Relaxed structures: ZrMoN2

Films of ZrMoN2 with (11-20) faces were cut to different thicknesses. Each has the bulk's composition, and bare surfaces. Indices refer to the conventional cell of the ordered crystal (P-6m2). The in-plane lattice was held at the bulk's, and all atoms relaxed.

The (11-20) surface of ZrMoN2 (P-6m2), 4.5 Å film, relaxed in PBE (VASP):
12
Lattice="5.6496 0 0 0 5.2041 0 0 0 16.0041" pbc="T T F"
Zr 0 1.127 6.478
N 1.479 2.565 6.584
N 4.171 2.565 6.584
Mo 2.825 4.056 6.859
N 1.332 0.137 8.002
N 4.317 0.137 8.002
Mo 2.825 1.551 8.002
Zr 0 3.569 8.002
Mo 2.825 4.056 9.145
N 1.479 2.565 9.42
N 4.171 2.565 9.42
Zr 0 1.127 9.526

The (11-20) surface of ZrMoN2 (P-6m2), 6.0 Å film, relaxed in PBE (VASP):
16
Lattice="5.6496 0 0 0 5.2041 0 0 0 17.5062" pbc="T T F"
Zr 0 1.12 6.431
N 1.477 2.581 6.546
N 4.173 2.581 6.546
Mo 2.825 4.019 6.799
N 1.42 0.065 7.946
N 4.23 0.065 7.946
Mo 2.825 1.619 8.008
Zr 0 3.562 7.961
Zr 0 0.96 9.545
Mo 2.825 4.221 9.498
N 1.42 2.667 9.56
N 4.23 2.667 9.56
Mo 2.825 1.417 10.707
N 1.477 5.183 10.96
N 4.173 5.183 10.96
Zr 0 3.722 11.076

The (11-20) surface of ZrMoN2 (P-6m2), 7.5 Å film, relaxed in PBE (VASP):
20
Lattice="5.6496 0 0 0 5.2041 0 0 0 19.0082" pbc="T T F"
Zr 0 1.108 6.43
N 1.497 2.553 6.534
N 4.152 2.553 6.534
Mo 2.825 4.062 6.763
Zr 0 3.537 7.911
N 1.479 0.034 7.994
N 4.171 0.034 7.994
Mo 2.825 1.628 7.986
Zr 0 0.956 9.504
N 1.488 2.63 9.504
N 4.161 2.63 9.504
Mo 2.825 4.4 9.504
N 1.479 0.034 11.014
N 4.171 0.034 11.014
Mo 2.825 1.628 11.023
Zr 0 3.537 11.097
Mo 2.825 4.062 12.245
N 1.497 2.553 12.474
N 4.152 2.553 12.474
Zr 0 1.108 12.578

The (11-20) surface of ZrMoN2 (P-6m2), 9.0 Å film, relaxed in PBE (VASP):
24
Lattice="5.6496 0 0 0 5.2041 0 0 0 20.5103" pbc="T T F"
Zr 0 1.099 6.42
N 1.497 2.546 6.53
N 4.153 2.546 6.53
Mo 2.825 4.065 6.777
Zr 0 3.527 7.878
N 1.49 0.02 8.004
N 4.159 0.02 8.004
Mo 2.825 1.62 7.985
Zr 0 0.924 9.473
N 1.497 2.64 9.513
N 4.153 2.64 9.513
Mo 2.825 4.372 9.546
N 1.497 0.038 10.997
N 4.153 0.038 10.997
Mo 2.825 1.77 10.965
Zr 0 3.526 11.037
N 1.49 2.622 12.506
N 4.159 2.622 12.506
Mo 2.825 4.222 12.525
Zr 0 0.925 12.632
Mo 2.825 1.463 13.733
N 1.497 5.148 13.98
N 4.153 5.148 13.98
Zr 0 3.701 14.09
